Relaxed structures: Ga2AlNP2

In Ga2AlNP2, one Al atom in 6 (next to 4 P) was replaced by Si or Zn. All runs used one cell of 36 atoms, in which the atoms and the lattice relaxed.

Ga2AlNP2 (P3m1), relaxed in optPBE-vdW (VASP):
{"group": "P3m1", "cell": {"a": 3.69, "c": 18.175}, "sites": [["Al", "1b", "1/3", "2/3", 0.5063], ["Al", "1c", "2/3", "1/3", 0.0101], ["Ga", "1b", "1/3", "2/3", 0.1453], ["Ga", "1b", "1/3", "2/3", 0.8287], ["Ga", "1c", "2/3", "1/3", 0.326], ["Ga", "1c", "2/3", "1/3", 0.6889], ["N", "1c", "2/3", "1/3", 0.1147], ["N", "1c", "2/3", "1/3", 0.7978], ["P", "1b", "1/3", "2/3", 0.2768], ["P", "1b", "1/3", "2/3", 0.637], ["P", "1b", "1/3", "2/3", 0.9596], ["P", "1c", "2/3", "1/3", 0.4568]]}

Si substituting for Al (next to 4 P) in Ga2AlNP2 (P3m1), 1 in 6, relaxed in r2SCAN (VASP):
{"group": "P31m", "cell": {"a": 6.313, "c": 17.947}, "sites": [["Al", "2b", "1/3", "2/3", 0.4903], ["Al", "3c", 0, 0.334, 0.9892], ["Ga", "1a", 0, 0, 0.1713], ["Ga", "1a", 0, 0, 0.8591], ["Ga", "2b", "1/3", "2/3", 0.172], ["Ga", "2b", "1/3", "2/3", 0.8575], ["Ga", "3c", 0, 0.3301, 0.6762], ["Ga", "3c", 0, 0.3333, 0.31], ["N", "3c", 0, 0.3297, 0.2025], ["N", "3c", 0, 0.3341, 0.884], ["P", "1a", 0, 0, 0.0402], ["P", "1a", 0, 0, 0.3666], ["P", "1a", 0, 0, 0.7254], ["P", "2b", "1/3", "2/3", 0.0409], ["P", "2b", "1/3", "2/3", 0.3615], ["P", "2b", "1/3", "2/3", 0.7224], ["P", "3c", 0, 0.3231, 0.542], ["Si", "1a", 0, 0, 0.4927]]}

Si substituting for Al (next to 4 P) in Ga2AlNP2 (P3m1), 1 in 6, relaxed in PBEsol (VASP):
{"group": "P31m", "cell": {"a": 6.295, "c": 17.945}, "sites": [["Al", "2b", "1/3", "2/3", 0.49], ["Al", "3c", 0, 0.3341, 0.989], ["Ga", "1a", 0, 0, 0.1716], ["Ga", "1a", 0, 0, 0.8592], ["Ga", "2b", "1/3", "2/3", 0.1724], ["Ga", "2b", "1/3", "2/3", 0.8575], ["Ga", "3c", 0, 0.33, 0.6761], ["Ga", "3c", 0, 0.3328, 0.3096], ["N", "3c", 0, 0.3295, 0.2023], ["N", "3c", 0, 0.3343, 0.8834], ["P", "1a", 0, 0, 0.0406], ["P", "1a", 0, 0, 0.3665], ["P", "1a", 0, 0, 0.7258], ["P", "2b", "1/3", "2/3", 0.0415], ["P", "2b", "1/3", "2/3", 0.361], ["P", "2b", "1/3", "2/3", 0.7228], ["P", "3c", 0, 0.3235, 0.5427], ["Si", "1a", 0, 0, 0.4928]]}

Si substituting for Al (next to 4 P) in Ga2AlNP2 (P3m1), 1 in 6, relaxed in optPBE-vdW (VASP):
{"group": "P31m", "cell": {"a": 6.393, "c": 18.169}, "sites": [["Al", "2b", "1/3", "2/3", 0.4902], ["Al", "3c", 0, 0.3338, 0.9897], ["Ga", "1a", 0, 0, 0.1713], ["Ga", "1a", 0, 0, 0.859], ["Ga", "2b", "1/3", "2/3", 0.1718], ["Ga", "2b", "1/3", "2/3", 0.8575], ["Ga", "3c", 0, 0.3301, 0.6757], ["Ga", "3c", 0, 0.3338, 0.3103], ["N", "3c", 0, 0.3297, 0.2029], ["N", "3c", 0, 0.334, 0.8847], ["P", "1a", 0, 0, 0.04], ["P", "1a", 0, 0, 0.3666], ["P", "1a", 0, 0, 0.725], ["P", "2b", "1/3", "2/3", 0.0405], ["P", "2b", "1/3", "2/3", 0.3618], ["P", "2b", "1/3", "2/3", 0.7221], ["P", "3c", 0, 0.3234, 0.5413], ["Si", "1a", 0, 0, 0.4924]]}

Zn substituting for Al (next to 4 P) in Ga2AlNP2 (P3m1), 1 in 6, relaxed in r2SCAN (VASP):
{"group": "P31m", "cell": {"a": 6.273, "c": 18.052}, "sites": [["Al", "2b", "1/3", "2/3", 0.5055], ["Al", "3c", 0, 0.667, 0.0106], ["Ga", "1a", 0, 0, 0.1451], ["Ga", "1a", 0, 0, 0.8283], ["Ga", "2b", "1/3", "2/3", 0.1448], ["Ga", "2b", "1/3", "2/3", 0.8291], ["Ga", "3c", 0, 0.6662, 0.3267], ["Ga", "3c", 0, 0.6679, 0.6903], ["N", "3c", 0, 0.665, 0.7985], ["N", "3c", 0, 0.667, 0.1149], ["P", "1a", 0, 0, 0.2756], ["P", "1a", 0, 0, 0.6377], ["P", "1a", 0, 0, 0.9584], ["P", "2b", "1/3", "2/3", 0.2754], ["P", "2b", "1/3", "2/3", 0.6366], ["P", "2b", "1/3", "2/3", 0.959], ["P", "3c", 0, 0.6708, 0.455], ["Zn", "1a", 0, 0, 0.5099]]}

Zn substituting for Al (next to 4 P) in Ga2AlNP2 (P3m1), 1 in 6, relaxed in PBEsol (VASP):
{"group": "P31m", "cell": {"a": 6.252, "c": 18.057}, "sites": [["Al", "2b", "1/3", "2/3", 0.5057], ["Al", "3c", 0, 0.667, 0.0109], ["Ga", "1a", 0, 0, 0.145], ["Ga", "1a", 0, 0, 0.8278], ["Ga", "2b", "1/3", "2/3", 0.1448], ["Ga", "2b", "1/3", "2/3", 0.8285], ["Ga", "3c", 0, 0.6663, 0.3269], ["Ga", "3c", 0, 0.668, 0.6906], ["N", "3c", 0, 0.665, 0.7985], ["N", "3c", 0, 0.667, 0.1155], ["P", "1a", 0, 0, 0.2753], ["P", "1a", 0, 0, 0.6377], ["P", "1a", 0, 0, 0.9577], ["P", "2b", "1/3", "2/3", 0.2753], ["P", "2b", "1/3", "2/3", 0.6368], ["P", "2b", "1/3", "2/3", 0.9582], ["P", "3c", 0, 0.6728, 0.4548], ["Zn", "1a", 0, 0, 0.5107]]}

Zn substituting for Al (next to 4 P) in Ga2AlNP2 (P3m1), 1 in 6, relaxed in optPBE-vdW (VASP):
{"group": "P31m", "cell": {"a": 6.358, "c": 18.267}, "sites": [["Al", "2b", "1/3", "2/3", 0.5052], ["Al", "3c", 0, 0.667, 0.0102], ["Ga", "1a", 0, 0, 0.1453], ["Ga", "1a", 0, 0, 0.8287], ["Ga", "2b", "1/3", "2/3", 0.1449], ["Ga", "2b", "1/3", "2/3", 0.8294], ["Ga", "3c", 0, 0.6659, 0.327], ["Ga", "3c", 0, 0.6677, 0.6901], ["N", "3c", 0, 0.6646, 0.7982], ["N", "3c", 0, 0.6671, 0.1143], ["P", "1a", 0, 0, 0.2762], ["P", "1a", 0, 0, 0.6377], ["P", "1a", 0, 0, 0.959], ["P", "2b", "1/3", "2/3", 0.2756], ["P", "2b", "1/3", "2/3", 0.636], ["P", "2b", "1/3", "2/3", 0.9595], ["P", "3c", 0, 0.6695, 0.4556], ["Zn", "1a", 0, 0, 0.5097]]}
